Relaxed structures from a DFT study of P on Te's site in TeO2 (P41212)

They can include metastable forms and reference structures, such as a clean host or a free molecule. Learned potentials proposed many of the starting structures, and made any amorphous part.

A periodic cell (O32PTe15, net moment 1 μB), relaxed in HSE06:
48
Lattice="-9.6885 0 0 0 -9.6885 0 -4.8443 -4.8443 7.7035" pbc="T T T"
P -8.998 -9.394 0.136
O -3.108 -6.005 0.442
O -7.975 -6.039 0.468
O -8.416 -1.166 0.51
O -3.264 -1.219 0.48
O -8.718 -8.543 1.39
O -4.074 -8.453 1.407
O -9.009 -3.616 1.415
O -4.127 -3.619 1.445
Te -2.571 -7.076 1.883
Te -7.331 -7.023 1.923
Te -7.582 -2.204 1.931
Te -2.623 -2.198 1.937
O -6.249 -10.304 2.404
O -6.117 -5.371 2.35
O -11.134 -10.288 2.526
O -10.994 -5.474 2.453
O -3.726 -6.539 3.235
O -8.69 -11.412 3.325
O -3.824 -11.422 3.297
O -8.53 -6.553 3.276
Te -9.932 -9.763 3.834
Te -5.088 -9.81 3.805
Te -9.852 -4.971 3.842
Te -5.005 -4.96 3.801
O -6.613 -3.639 4.254
O -6.669 -8.548 4.373
O -11.477 -8.444 4.361
O -11.392 -3.649 4.447
O -5.546 -6.189 5.072
O -5.572 -10.916 5.24
O -10.355 -6.104 5.242
O -10.424 -10.828 5.293
Te -6.997 -12.376 5.833
Te -7.101 -7.368 5.765
Te -11.98 -7.348 5.785
Te -11.872 -12.196 5.851
O -13.27 -8.945 6.275
O -8.473 -8.897 6.289
O -8.389 -4.187 6.251
O -12.96 -13.855 6.637
O -10.654 -12.604 7.211
O -6.006 -7.973 7.168
O -10.912 -7.88 7.227
O -5.597 -14.254 7.494
Te -9.516 -14.338 7.676
Te -14.404 -9.495 7.652
Te -9.537 -9.489 7.694

A periodic cell (O32PTe15, charge -1), relaxed in HSE06:
48
Lattice="-9.6885 0 0 0 -9.6885 0 -4.8443 -4.8443 7.7035" pbc="T T T"
O -0.604 -0.359 0.066
P -8.934 -9.541 0.179
O -7.975 -6.068 0.443
O -3.083 -6.002 0.421
O -3.275 -1.22 0.48
O -7.876 -1.045 0.473
O -8.938 -3.58 1.311
O -8.768 -8.543 1.361
O -4.091 -8.43 1.37
O -4.096 -3.638 1.422
Te -2.6 -7.063 1.895
Te -7.35 -7.038 1.919
Te -2.608 -2.165 1.941
Te -7.475 -2.237 1.983
O -6.159 -5.357 2.321
O -11.002 -5.451 2.469
O -6.282 -10.324 2.55
O -11.312 -10.222 2.659
O -8.841 -11.423 3.123
O -3.76 -6.524 3.221
O -3.881 -11.482 3.269
O -8.556 -6.544 3.26
Te -5.033 -9.8 3.848
Te -5.097 -4.845 3.783
Te -9.947 -9.798 3.851
Te -9.869 -4.929 3.857
O -6.631 -3.542 4.159
O -6.603 -8.497 4.378
O -11.412 -8.382 4.385
O -11.445 -3.66 4.454
O -5.616 -6.08 5.059
O -10.46 -10.856 5.299
O -5.426 -10.854 5.327
O -10.353 -6.054 5.272
Te -7.025 -12.249 5.83
Te -11.959 -7.338 5.816
Te -7.081 -7.331 5.765
Te -11.965 -12.212 5.858
O -13.234 -8.95 6.243
O -8.45 -4.175 6.224
O -8.464 -8.88 6.267
O -13.205 -13.794 6.567
O -5.985 -8.003 7.125
O -10.786 -12.671 7.226
O -10.878 -7.897 7.232
Te -14.382 -9.505 7.618
Te -9.523 -14.347 7.651
Te -9.505 -9.506 7.672

A periodic cell (O32PTe15, charge +1), relaxed in DD-RSH-CAM:
48
Lattice="-9.6885 0 0 0 -9.6885 0 -4.8443 -4.8443 7.7035" pbc="T T T"
Te -4.577 -4.7 0.002
Te -4.616 -9.522 0.066
O -9.382 -0.792 0.399
O -3.017 -6.056 0.509
O -7.812 -5.828 0.552
O -3.209 -1.18 0.564
O -8.922 -8.251 1.221
O -8.913 -3.441 1.295
O -4.078 -8.409 1.436
O -3.996 -3.648 1.396
Te -7.966 -1.77 1.459
Te -7.286 -6.92 1.944
Te -2.539 -7.105 1.953
Te -2.606 -2.243 1.959
O -6.201 -10.575 2.503
O -10.935 -5.513 2.494
O -6.021 -5.48 2.463
O -11.266 -10.245 2.607
O -8.77 -11.265 3.063
O -3.788 -11.586 3.334
O -3.654 -6.564 3.316
O -8.471 -6.497 3.296
Te -9.99 -9.736 3.816
Te -5.068 -10.039 3.851
Te -4.921 -5.074 3.914
Te -9.827 -5.005 3.876
O -6.58 -8.673 4.385
O -11.44 -8.472 4.434
O -6.534 -3.843 4.458
O -11.369 -3.708 4.468
O -10.312 -10.922 5.219
O -5.47 -6.285 5.176
O -10.324 -6.15 5.245
O -5.475 -11.113 5.343
Te -7.037 -7.521 5.748
Te -11.789 -12.171 5.782
Te -6.977 -12.479 5.86
Te -11.853 -7.397 5.859
O -8.369 -9.028 6.283
O -13.199 -8.935 6.286
O -8.342 -4.207 6.367
O -13.242 -13.727 6.495
O -5.961 -8.103 7.148
O -10.718 -12.729 7.17
O -10.742 -8.002 7.194
O -5.876 -13.318 7.258
Te -14.294 -9.501 7.641
P -14.154 -13.837 7.678

A periodic cell (O32PTe15, net moment 1 μB), relaxed in DD-RSH-CAM:
48
Lattice="-9.6885 0 0 0 -9.6885 0 -4.8443 -4.8443 7.7035" pbc="T T T"
P -8.945 -9.376 0.131
O -7.967 -5.994 0.502
O -3.135 -5.948 0.488
O -3.271 -1.171 0.514
O -8.346 -1.118 0.527
O -8.704 -8.508 1.367
O -4.065 -8.407 1.379
O -9.02 -3.566 1.369
O -4.154 -3.576 1.418
Te -7.349 -6.999 1.925
Te -2.599 -7.037 1.882
Te -7.602 -2.187 1.926
Te -2.673 -2.18 1.939
O -6.293 -10.322 2.429
O -6.137 -5.38 2.401
O -11.176 -10.309 2.541
O -11.016 -5.477 2.478
O -8.555 -6.54 3.247
O -3.741 -6.523 3.225
O -8.727 -11.403 3.28
O -3.869 -11.406 3.269
Te -9.969 -9.785 3.817
Te -5.137 -9.834 3.805
Te -9.868 -4.991 3.84
Te -5.03 -5 3.834
O -6.592 -3.698 4.339
O -6.688 -8.589 4.395
O -11.463 -8.475 4.378
O -11.365 -3.675 4.469
O -5.567 -6.256 5.052
O -10.431 -10.859 5.248
O -5.606 -10.946 5.206
O -10.364 -6.133 5.206
Te -11.838 -12.219 5.844
Te -11.952 -7.372 5.775
Te -7.097 -7.409 5.763
Te -6.992 -12.393 5.855
O -13.243 -8.932 6.296
O -8.453 -8.902 6.321
O -8.362 -4.184 6.289
O -12.894 -13.849 6.653
O -5.983 -7.999 7.126
O -10.611 -12.601 7.171
O -10.876 -7.892 7.183
O -5.508 -14.275 7.47
Te -14.379 -9.472 7.645
Te -9.499 -14.308 7.685
Te -9.533 -9.467 7.7

A periodic cell (O32PTe15, charge -1), relaxed in DD-RSH-CAM:
48
Lattice="-9.6885 0 0 0 -9.6885 0 -4.8443 -4.8443 7.7035" pbc="T T T"
O -0.542 -0.354 0.056
P -8.884 -9.519 0.177
O -7.961 -6.023 0.471
O -3.116 -5.94 0.472
O -3.273 -1.166 0.509
O -7.856 -1.026 0.496
O -8.726 -8.516 1.329
O -4.084 -8.384 1.339
O -8.929 -3.536 1.268
O -4.127 -3.581 1.398
Te -7.366 -7.007 1.918
Te -2.614 -7.039 1.888
Te -2.652 -2.147 1.938
Te -7.515 -2.202 1.971
O -6.17 -5.362 2.377
O -11.016 -5.46 2.482
O -6.313 -10.348 2.581
O -11.326 -10.248 2.646
O -8.87 -11.402 3.088
O -3.906 -11.45 3.248
O -8.571 -6.532 3.236
O -3.761 -6.514 3.206
Te -9.984 -9.819 3.828
Te -5.119 -4.879 3.832
Te -5.072 -9.818 3.854
Te -9.891 -4.965 3.854
O -6.607 -3.6 4.237
O -6.62 -8.534 4.399
O -11.412 -8.426 4.401
O -11.422 -3.697 4.479
O -5.628 -6.146 5.054
O -10.477 -10.888 5.248
O -10.365 -6.097 5.235
O -5.453 -10.876 5.308
Te -11.935 -12.239 5.845
Te -11.949 -7.36 5.798
Te -7.076 -7.374 5.766
Te -7.014 -12.273 5.854
O -8.442 -4.17 6.243
O -13.219 -8.95 6.252
O -8.454 -8.881 6.301
O -13.139 -13.802 6.58
O -5.965 -8.022 7.093
O -10.753 -12.667 7.193
O -10.87 -7.901 7.195
Te -14.354 -9.479 7.613
Te -9.505 -14.316 7.658
Te -9.502 -9.478 7.685

A periodic cell (O32PTe15, charge +1), relaxed in r2SCAN:
48
Lattice="-9.6885 0 0 0 -9.6885 0 -4.8443 -4.8443 7.7035" pbc="T T T"
Te -4.649 -9.563 0.062
O -9.417 -0.837 0.383
O -2.986 -6.096 0.458
O -7.797 -5.868 0.511
O -3.174 -1.214 0.519
O -8.939 -8.279 1.242
O -3.997 -3.676 1.429
O -8.917 -3.492 1.354
O -4.103 -8.445 1.47
Te -7.922 -1.81 1.494
Te -2.499 -7.144 1.947
Te -7.261 -6.975 1.934
Te -2.551 -2.267 1.953
O -5.995 -5.469 2.411
O -6.147 -10.562 2.465
O -10.903 -5.484 2.454
O -11.222 -10.212 2.586
O -8.719 -11.307 3.145
O -3.627 -6.582 3.339
O -8.445 -6.529 3.328
O -3.747 -11.592 3.364
Te -9.944 -9.707 3.841
Te -5.015 -9.988 3.856
Te -9.79 -4.97 3.877
Te -4.898 -5.025 3.891
O -6.59 -8.638 4.351
O -11.469 -8.447 4.408
O -6.573 -3.79 4.388
O -11.402 -3.694 4.439
O -5.445 -6.231 5.206
O -10.286 -10.902 5.269
O -10.302 -6.13 5.275
O -5.444 -11.075 5.381
Te -7.032 -12.428 5.832
Te -11.837 -12.146 5.787
Te -7.065 -7.469 5.752
Te -11.904 -7.36 5.854
O -8.397 -9.031 6.249
O -13.24 -8.957 6.256
O -8.378 -4.219 6.322
O -13.264 -13.733 6.479
O -10.751 -12.72 7.207
O -6.001 -8.091 7.186
O -10.789 -7.963 7.233
O -5.926 -13.321 7.272
Te -14.332 -9.545 7.65
P -14.189 -13.862 7.676
Te -9.454 -9.568 7.703

A periodic cell (O32PTe15, atomic moments summing to 0.7 μB), relaxed in r2SCAN:
48
Lattice="-9.6885 0 0 0 -9.6885 0 -4.8443 -4.8443 7.7035" pbc="T T T"
Te -4.666 -9.572 0.05
Te -9.509 -4.689 0.029
Te -4.657 -4.71 0.011
O -9.418 -0.757 0.206
O -3.02 -6.072 0.473
O -7.75 -5.811 0.491
O -3.116 -1.162 0.529
O -9.022 -8.117 1.073
O -4.112 -8.426 1.432
O -4.059 -3.631 1.419
O -9.041 -3.546 1.457
Te -2.487 -7.153 1.922
Te -7.339 -7.046 1.853
Te -2.506 -2.269 1.937
Te -7.512 -2.167 1.87
O -5.982 -5.569 2.406
O -6.066 -10.404 2.46
O -10.95 -5.498 2.459
O -11.033 -10.374 2.624
O -3.702 -11.522 3.333
O -8.492 -6.559 3.264
O -3.6 -6.646 3.348
O -8.478 -11.469 3.458
Te -4.948 -9.915 3.9
Te -9.791 -9.835 3.9
Te -4.905 -5.072 3.87
Te -9.8 -4.993 3.863
O -6.587 -8.666 4.403
O -6.579 -3.845 4.374
O -11.41 -3.686 4.422
O -11.397 -8.569 4.467
O -5.431 -6.286 5.185
O -5.444 -11.092 5.304
O -10.306 -6.152 5.255
O -10.205 -10.962 5.355
Te -7.066 -12.407 5.768
Te -11.888 -12.159 5.777
Te -7.056 -7.45 5.765
Te -11.936 -7.397 5.822
O -13.39 -13.572 6.308
O -8.462 -8.982 6.254
O -13.3 -8.927 6.295
O -8.464 -4.173 6.281
O -6.015 -13.265 7.194
O -10.886 -12.807 7.238
O -6.067 -8.098 7.228
O -10.848 -7.943 7.264
P -14.248 -13.848 7.568
